Relaxed structures: Y2Pd6B

Films of Y2Pd6B with (0001) faces were cut to different thicknesses. Each has the bulk's composition, and bare surfaces. Indices refer to the conventional cell of the ordered crystal (R-3m). On the cubic axes of the simpler crystal in which Y and Pd aren't told apart, (0001) is of the type {111}. The in-plane lattice was held at the bulk's, and all atoms relaxed.

Y2Pd6B (R-3m), relaxed in PBEsol:
{"group": "R-3m", "cell": {"a": 5.95, "c": 13.893}, "sites": [["B", "3a", 0, 0, 0], ["Pd", "18h", 0.0126, 0.5063, 0.2496], ["Y", "6c", 0, 0, 0.2469]]}

The (0001) surface of Y2Pd6B (R-3m), 4.6 Å film, relaxed in r2SCAN:
9
Lattice="6.0086 0 0 -3.0043 5.2036 0 0 0 15.4013" pbc="T T F"
Y 0 0 6.52
Pd 3.004 0.059 6.55
Pd 1.553 2.572 6.55
Pd 4.455 2.572 6.55
B 0 3.469 7.701
Pd 0 1.676 8.852
Y 3.004 1.735 8.882
Pd -1.553 4.366 8.852
Pd 1.553 4.366 8.852

The (0001) surface of Y2Pd6B (R-3m), 4.6 Å film, relaxed in PBEsol:
9
Lattice="5.95 0 0 -2.975 5.1528 0 0 0 15.4013" pbc="T T F"
Y 0 0 6.513
Pd 2.975 0.067 6.561
Pd 1.545 2.543 6.561
Pd 4.405 2.543 6.561
B 0 3.435 7.701
Pd 0 1.651 8.84
Pd -1.545 4.327 8.84
Pd 1.545 4.327 8.84
Y 2.975 1.718 8.889

The (0001) surface of Y2Pd6B (R-3m), 9.3 Å film, relaxed in r2SCAN:
18
Lattice="6.0086 0 0 -3.0043 5.2036 0 0 0 20.0324" pbc="T T F"
Y 0 0 6.416
Pd 3.004 0.05 6.485
Pd 1.546 2.577 6.485
Pd 4.463 2.577 6.485
B 0 3.469 7.599
Y 3.004 1.735 8.781
Pd 0 1.688 8.854
Pd -1.542 4.359 8.854
Pd 1.542 4.359 8.854
Pd 1.462 0.844 11.179
Pd 4.546 0.844 11.179
Pd 3.004 3.515 11.179
Y 0 3.469 11.251
B 3.004 1.735 12.433
Pd -1.459 2.627 13.548
Pd 1.459 2.627 13.548
Pd 0 5.153 13.548
Y 0 0 13.617

The (0001) surface of Y2Pd6B (R-3m), 9.3 Å film, relaxed in PBEsol:
18
Lattice="5.95 0 0 -2.975 5.1528 0 0 0 20.0324" pbc="T T F"
Y 0 0 6.434
Pd 2.975 0.058 6.512
Pd 1.538 2.547 6.512
Pd 4.412 2.547 6.512
B 0 3.435 7.618
Y 2.975 1.718 8.802
Pd 0 1.666 8.861
Pd -1.532 4.32 8.861
Pd 1.532 4.32 8.861
Pd 1.443 0.833 11.171
Pd 4.507 0.833 11.171
Y 0 3.435 11.231
Pd 2.975 3.487 11.171
B 2.975 1.718 12.414
Pd -1.437 2.605 13.521
Pd 1.437 2.605 13.521
Pd 0 5.095 13.521
Y 0 0 13.599

The (0001) surface of Y2Pd6B (R-3m), 13.9 Å film, relaxed in r2SCAN:
27
Lattice="6.0086 0 0 -3.0043 5.2036 0 0 0 24.6635" pbc="T T F"
Y 0 0 6.375
Pd 3.004 0.051 6.464
Pd 1.546 2.576 6.464
Pd 4.462 2.576 6.464
B 0 3.469 7.572
Pd 0 1.679 8.823
Y 3.004 1.735 8.765
Pd -1.55 4.364 8.823
Pd 1.55 4.364 8.823
Pd 1.461 0.844 11.147
Pd 4.547 0.844 11.147
Pd 3.004 3.516 11.147
Y 0 3.469 11.151
B 3.004 1.735 12.332
Y 0 0 13.512
Pd -1.461 2.625 13.517
Pd 1.461 2.625 13.517
Pd 0 5.157 13.517
Pd 0 1.79 15.84
Pd -1.454 4.309 15.84
Pd 1.454 4.309 15.84
Y 3.004 1.735 15.899
B 0 0 17.091
Pd 1.546 0.893 18.199
Pd 4.462 0.893 18.199
Pd 3.004 3.418 18.199
Y 0 3.469 18.289

The (0001) surface of Y2Pd6B (R-3m), 13.9 Å film, relaxed in PBEsol:
27
Lattice="5.95 0 0 -2.975 5.1528 0 0 0 24.6635" pbc="T T F"
Y 0 0 6.404
Pd 2.975 0.056 6.497
Pd 1.536 2.548 6.497
Pd 4.414 2.548 6.497
B 0 3.435 7.603
Pd 0 1.659 8.845
Y 2.975 1.718 8.788
Pd -1.538 4.323 8.845
Pd 1.538 4.323 8.845
Pd 1.444 0.834 11.152
Pd 4.506 0.834 11.152
Y 0 3.435 11.154
Pd 2.975 3.486 11.152
B 2.975 1.718 12.332
Y 0 0 13.51
Pd -1.444 2.602 13.512
Pd 1.444 2.602 13.512
Pd 0 5.103 13.512
Pd 0 1.776 15.818
Pd -1.437 4.265 15.818
Pd 1.437 4.265 15.818
Y 2.975 1.718 15.875
B 0 0 17.061
Pd 1.536 0.887 18.167
Pd 4.414 0.887 18.167
Pd 2.975 3.379 18.167
Y 0 3.435 18.26

The (0001) surface of Y2Pd6B (R-3m), 18.5 Å film, relaxed in r2SCAN:
36
Lattice="6.0086 0 0 -3.0043 5.2036 0 0 0 29.2946" pbc="T T F"
Y 0 0 6.356
Pd 3.004 0.053 6.455
Pd 1.548 2.575 6.455
Pd 4.46 2.575 6.455
B 0 3.469 7.559
Pd 0 1.676 8.807
Y 3.004 1.735 8.756
Pd -1.553 4.366 8.807
Pd 1.553 4.366 8.807
Pd 1.458 0.842 11.134
Pd 4.551 0.842 11.134
Y 0 3.469 11.12
Pd 3.004 3.52 11.134
B 3.004 1.735 12.303
Y 0 0 13.503
Pd -1.453 2.63 13.488
Pd 1.453 2.63 13.488
Pd 0 5.147 13.488
Y 3.004 1.735 15.792
Pd 0 1.791 15.806
Pd -1.453 4.308 15.806
Pd 1.453 4.308 15.806
B 0 0 16.992
Pd 1.547 0.893 18.16
Pd 4.462 0.893 18.16
Pd 3.004 3.418 18.16
Y 0 3.469 18.174
Y 0 0 20.538
Pd 3.004 0.058 20.487
Pd 1.553 2.573 20.487
Pd 4.456 2.573 20.487
B 0 3.469 21.736
Pd 0 1.681 22.839
Pd -1.548 4.363 22.839
Pd 1.548 4.363 22.839
Y 3.004 1.735 22.939

The (0001) surface of Y2Pd6B (R-3m), 18.5 Å film, relaxed in PBEsol:
36
Lattice="5.95 0 0 -2.975 5.1528 0 0 0 29.2946" pbc="T T F"
Y 0 0 6.399
Pd 2.975 0.057 6.499
Pd 1.537 2.548 6.499
Pd 4.413 2.548 6.499
B 0 3.435 7.602
Pd 0 1.657 8.844
Y 2.975 1.718 8.792
Pd -1.54 4.324 8.844
Pd 1.54 4.324 8.844
Y 0 3.435 11.138
Pd 1.441 0.832 11.153
Pd 4.509 0.832 11.153
Pd 2.975 3.489 11.153
B 2.975 1.718 12.32
Y 0 0 13.51
Pd -1.436 2.606 13.497
Pd 1.436 2.606 13.497
Pd 0 5.093 13.497
Y 2.975 1.718 15.784
Pd 0 1.778 15.797
Pd -1.436 4.264 15.797
Pd 1.436 4.264 15.797
B 0 0 16.975
Pd 1.534 0.886 18.142
Pd 4.416 0.886 18.142
Pd 2.975 3.381 18.142
Y 0 3.435 18.157
Y 0 0 20.502
Pd 2.975 0.06 20.451
Pd 1.54 2.546 20.451
Pd 4.41 2.546 20.451
B 0 3.435 21.693
Pd 0 1.66 22.796
Pd -1.537 4.323 22.796
Pd 1.537 4.323 22.796
Y 2.975 1.718 22.896
